Relaxed structures: Ar

In pure Ar at 4.5 GPa, every Ar atom was replaced by He, Ne, Kr or Xe. Each began in the structure of Ar, and the atoms and the lattice relaxed at 4.5 GPa within its symmetry.

Ar (Fm-3m), at 4.5 GPa, relaxed in HSE06+D3 (VASP):
{"group": "Fm-3m", "cell": {"a": 4.75}, "sites": [["Ar", "4a", 0, 0, 0]]}

Ar (Fm-3m), at 4.5 GPa, relaxed in optB86b-vdW (VASP):
{"group": "Fm-3m", "cell": {"a": 4.667}, "sites": [["Ar", "4a", 0, 0, 0]]}

He (Fm-3m), at 4.5 GPa, relaxed in HSE06+D3 (VASP) (doubtful: two programs disagree under rVV10):
{"group": "Fm-3m", "cell": {"a": 3.207}, "sites": [["He", "4a", 0, 0, 0]]}

He (Fm-3m), at 4.5 GPa, relaxed in rVV10 (our DFT code) (doubtful: two programs disagree under rVV10):
{"group": "Fm-3m", "cell": {"a": 3.207}, "sites": [["He", "4a", 0, 0, 0]]}

He (Fm-3m), at 4.5 GPa, relaxed in r2SCAN+D3(BJ) (our DFT code) (doubtful: two programs disagree under rVV10):
{"group": "Fm-3m", "cell": {"a": 3.224}, "sites": [["He", "4a", 0, 0, 0]]}

He (Fm-3m), at 4.5 GPa, relaxed in optB86b-vdW (VASP):
{"group": "Fm-3m", "cell": {"a": 3.275}, "sites": [["He", "4a", 0, 0, 0]]}

Ne (Fm-3m), at 4.5 GPa, relaxed in HSE06+D3 (VASP) (doubtful: two programs disagree under rVV10):
{"group": "Fm-3m", "cell": {"a": 3.756}, "sites": [["Ne", "4a", 0, 0, 0]]}

Ne (Fm-3m), at 4.5 GPa, relaxed in rVV10 (our DFT code) (doubtful: two programs disagree under rVV10):
{"group": "Fm-3m", "cell": {"a": 3.716}, "sites": [["Ne", "4a", 0, 0, 0]]}

Ne (Fm-3m), at 4.5 GPa, relaxed in r2SCAN+D3(BJ) (our DFT code) (doubtful: two programs disagree under rVV10):
{"group": "Fm-3m", "cell": {"a": 3.679}, "sites": [["Ne", "4a", 0, 0, 0]]}

Ne (Fm-3m), at 4.5 GPa, relaxed in optB86b-vdW (VASP):
{"group": "Fm-3m", "cell": {"a": 3.747}, "sites": [["Ne", "4a", 0, 0, 0]]}

Kr (Fm-3m), at 4.5 GPa, relaxed in HSE06+D3 (VASP):
{"group": "Fm-3m", "cell": {"a": 5.084}, "sites": [["Kr", "4a", 0, 0, 0]]}

Kr (Fm-3m), at 4.5 GPa, relaxed in rVV10 (our DFT code):
{"group": "Fm-3m", "cell": {"a": 5.0}, "sites": [["Kr", "4a", 0, 0, 0]]}

Kr (Fm-3m), at 4.5 GPa, relaxed in r2SCAN+D3(BJ) (our DFT code):
{"group": "Fm-3m", "cell": {"a": 5.02}, "sites": [["Kr", "4a", 0, 0, 0]]}

Kr (Fm-3m), at 4.5 GPa, relaxed in optB86b-vdW (VASP):
{"group": "Fm-3m", "cell": {"a": 5.007}, "sites": [["Kr", "4a", 0, 0, 0]]}

Xe (Fm-3m), at 4.5 GPa, relaxed in HSE06+D3 (VASP):
{"group": "Fm-3m", "cell": {"a": 5.516}, "sites": [["Xe", "4a", 0, 0, 0]]}

Xe (Fm-3m), at 4.5 GPa, relaxed in rVV10 (our DFT code):
{"group": "Fm-3m", "cell": {"a": 5.454}, "sites": [["Xe", "4a", 0, 0, 0]]}

Xe (Fm-3m), at 4.5 GPa, relaxed in r2SCAN+D3(BJ) (our DFT code):
{"group": "Fm-3m", "cell": {"a": 5.485}, "sites": [["Xe", "4a", 0, 0, 0]]}

Xe (Fm-3m), at 4.5 GPa, relaxed in optB86b-vdW (VASP):
{"group": "Fm-3m", "cell": {"a": 5.446}, "sites": [["Xe", "4a", 0, 0, 0]]}
